Relaxed structures: MgZnHfTiN4

Biaxial strain was applied to MgZnHfTiN4 in the (001) plane. Positive strain is tensile. Indices refer to the conventional cell of the ordered crystal (P2/m). The atoms and the rest of the lattice relaxed, so that the only stress is the imposed one.

MgZnHfTiN4 (P2/m), relaxed in r2SCAN:
{"group": "P2/m", "cell": {"a": 5.312, "b": 3.112, "c": 5.379, "beta": 109.26}, "sites": [["Hf", "1e", 0.5, 0.5, 0], ["Mg", "1f", 0, 0.5, 0.5], ["N", "2m", 0.2652, 0, 0.7461], ["N", "2n", 0.2701, 0.5, 0.2677], ["Ti", "1g", 0.5, 0, 0.5], ["Zn", "1a", 0, 0, 0]]}

MgZnHfTiN4 (P2/m), -1.2% biaxial strain in the (001) plane, relaxed in r2SCAN:
{"group": "P2/m", "cell": {"a": 5.248, "b": 3.074, "c": 5.392, "beta": 108.79}, "sites": [["Hf", "1e", 0.5, 0.5, 0], ["Mg", "1f", 0, 0.5, 0.5], ["N", "2m", 0.263, 0, 0.7469], ["N", "2n", 0.2698, 0.5, 0.2691], ["Ti", "1g", 0.5, 0, 0.5], ["Zn", "1a", 0, 0, 0]]}

MgZnHfTiN4 (P2/m), -1.2% biaxial strain in the (001) plane, relaxed in PBEsol:
{"group": "P2/m", "cell": {"a": 5.222, "b": 3.063, "c": 5.376, "beta": 108.75}, "sites": [["Hf", "1e", 0.5, 0.5, 0], ["Mg", "1f", 0, 0.5, 0.5], ["N", "2m", 0.2628, 0, 0.7467], ["N", "2n", 0.2702, 0.5, 0.2697], ["Ti", "1g", 0.5, 0, 0.5], ["Zn", "1a", 0, 0, 0]]}

MgZnHfTiN4 (P2/m), +1.2% biaxial strain in the (001) plane, relaxed in r2SCAN:
{"group": "P2/m", "cell": {"a": 5.366, "b": 3.149, "c": 5.375, "beta": 109.74}, "sites": [["Hf", "1f", 0, 0.5, 0.5], ["Mg", "1e", 0.5, 0.5, 0], ["N", "2m", 0.2549, 0, 0.7327], ["N", "2n", 0.2661, 0.5, 0.2704], ["Ti", "1g", 0.5, 0, 0.5], ["Zn", "1a", 0, 0, 0]]}

MgZnHfTiN4 (P2/m), +1.2% biaxial strain in the (001) plane, relaxed in PBEsol:
{"group": "P2/m", "cell": {"a": 5.346, "b": 3.138, "c": 5.349, "beta": 109.8}, "sites": [["Hf", "1f", 0, 0.5, 0.5], ["Mg", "1e", 0.5, 0.5, 0], ["N", "2m", 0.2554, 0, 0.7327], ["N", "2n", 0.2665, 0.5, 0.2706], ["Ti", "1g", 0.5, 0, 0.5], ["Zn", "1a", 0, 0, 0]]}

MgZnHfTiN4 (P2/m), +2.4% biaxial strain in the (001) plane, relaxed in r2SCAN:
{"group": "P2/m", "cell": {"a": 5.353, "b": 3.186, "c": 5.439, "beta": 110.22}, "sites": [["Hf", "1f", 0, 0.5, 0.5], ["Mg", "1e", 0.5, 0.5, 0], ["N", "2m", 0.2561, 0, 0.7304], ["N", "2n", 0.2644, 0.5, 0.2707], ["Ti", "1g", 0.5, 0, 0.5], ["Zn", "1a", 0, 0, 0]]}

MgZnHfTiN4 (P2/m), +2.4% biaxial strain in the (001) plane, relaxed in PBEsol:
{"group": "P2/m", "cell": {"a": 5.333, "b": 3.175, "c": 5.412, "beta": 110.33}, "sites": [["Hf", "1f", 0, 0.5, 0.5], ["Mg", "1e", 0.5, 0.5, 0], ["N", "2m", 0.2567, 0, 0.7304], ["N", "2n", 0.2647, 0.5, 0.2708], ["Ti", "1g", 0.5, 0, 0.5], ["Zn", "1a", 0, 0, 0]]}

MgZnHfTiN4 (P2/m), +2.4% biaxial strain in the (001) plane, other dimensions held, relaxed in r2SCAN:
{"group": "P2/m", "cell": {"a": 5.393, "b": 3.186, "c": 5.439, "beta": 109.68}, "sites": [["Hf", "1f", 0, 0.5, 0.5], ["Mg", "1e", 0.5, 0.5, 0], ["N", "2m", 0.254, 0, 0.7304], ["N", "2n", 0.2663, 0.5, 0.2721], ["Ti", "1g", 0.5, 0, 0.5], ["Zn", "1a", 0, 0, 0]]}

MgZnHfTiN4 (P2/m), +2.4% biaxial strain in the (001) plane, other dimensions held, relaxed in PBEsol:
{"group": "P2/m", "cell": {"a": 5.375, "b": 3.175, "c": 5.412, "beta": 109.71}, "sites": [["Hf", "1f", 0, 0.5, 0.5], ["Mg", "1e", 0.5, 0.5, 0], ["N", "2m", 0.2544, 0, 0.7304], ["N", "2n", 0.2669, 0.5, 0.2725], ["Ti", "1g", 0.5, 0, 0.5], ["Zn", "1a", 0, 0, 0]]}
